Relaxed structures: LaTe

Biaxial strain was applied to LaTe in the (111) plane. Positive strain is tensile. The atoms and the rest of the lattice relaxed, so that the only stress is the imposed one.

LaTe (Fm-3m), -1.5% biaxial strain in the (111) plane, relaxed in PBEsol (our DFT code):
{"group": "R-3m", "cell": {"a": 4.451, "c": 11.336}, "sites": [["La", "3a", 0, 0, 0], ["Te", "3b", 0, 0, 0.5]]}

LaTe (Fm-3m), -1.5% biaxial strain in the (111) plane, relaxed in r2SCAN (our DFT code):
{"group": "R-3m", "cell": {"a": 4.524, "c": 11.5}, "sites": [["La", "3a", 0, 0, 0], ["Te", "3b", 0, 0, 0.5]]}

LaTe (Fm-3m), -1.5% biaxial strain in the (111) plane, relaxed in PBE (CP2K):
{"group": "R-3m", "cell": {"a": 4.531, "c": 11.537}, "sites": [["La", "3a", 0, 0, 0], ["Te", "3b", 0, 0, 0.5]]}

LaTe (Fm-3m), -3% biaxial strain in the (111) plane, relaxed in PBEsol (our DFT code):
{"group": "R-3m", "cell": {"a": 4.384, "c": 11.596}, "sites": [["La", "3a", 0, 0, 0], ["Te", "3b", 0, 0, 0.5]]}

LaTe (Fm-3m), -3% biaxial strain in the (111) plane, relaxed in r2SCAN (our DFT code):
{"group": "R-3m", "cell": {"a": 4.455, "c": 11.75}, "sites": [["La", "3a", 0, 0, 0], ["Te", "3b", 0, 0, 0.5]]}

LaTe (Fm-3m), -3% biaxial strain in the (111) plane, relaxed in PBE (CP2K):
{"group": "R-3m", "cell": {"a": 4.462, "c": 11.809}, "sites": [["La", "3a", 0, 0, 0], ["Te", "3b", 0, 0, 0.5]]}

LaTe (Fm-3m), -4.5% biaxial strain in the (111) plane, relaxed in PBEsol (our DFT code):
{"group": "R-3m", "cell": {"a": 4.316, "c": 11.854}, "sites": [["La", "3a", 0, 0, 0], ["Te", "3b", 0, 0, 0.5]]}

LaTe (Fm-3m), -4.5% biaxial strain in the (111) plane, relaxed in LDA (GPAW):
{"group": "R-3m", "cell": {"a": 4.281, "c": 11.763}, "sites": [["La", "3a", 0, 0, 0], ["Te", "3b", 0, 0, 0.5]]}

LaTe (Fm-3m), -4.5% biaxial strain in the (111) plane, relaxed in r2SCAN (our DFT code):
{"group": "R-3m", "cell": {"a": 4.386, "c": 11.995}, "sites": [["La", "3a", 0, 0, 0], ["Te", "3b", 0, 0, 0.5]]}

LaTe (Fm-3m), -4.5% biaxial strain in the (111) plane, relaxed in PBE (CP2K):
{"group": "R-3m", "cell": {"a": 4.393, "c": 12.069}, "sites": [["La", "3a", 0, 0, 0], ["Te", "3b", 0, 0, 0.5]]}

LaTe (Fm-3m), -4.5% biaxial strain in the (111) plane, other dimensions held, relaxed in PBEsol (our DFT code):
{"group": "R-3m", "cell": {"a": 4.316, "c": 11.069}, "sites": [["La", "3a", 0, 0, 0], ["Te", "3b", 0, 0, 0.5]]}

LaTe (Fm-3m), -4.5% biaxial strain in the (111) plane, other dimensions held, relaxed in r2SCAN (our DFT code):
{"group": "R-3m", "cell": {"a": 4.386, "c": 11.249}, "sites": [["La", "3a", 0, 0, 0], ["Te", "3b", 0, 0, 0.5]]}

LaTe (Fm-3m), -4.5% biaxial strain in the (111) plane, other dimensions held, relaxed in PBE (CP2K):
{"group": "R-3m", "cell": {"a": 4.393, "c": 11.268}, "sites": [["La", "3a", 0, 0, 0], ["Te", "3b", 0, 0, 0.5]]}
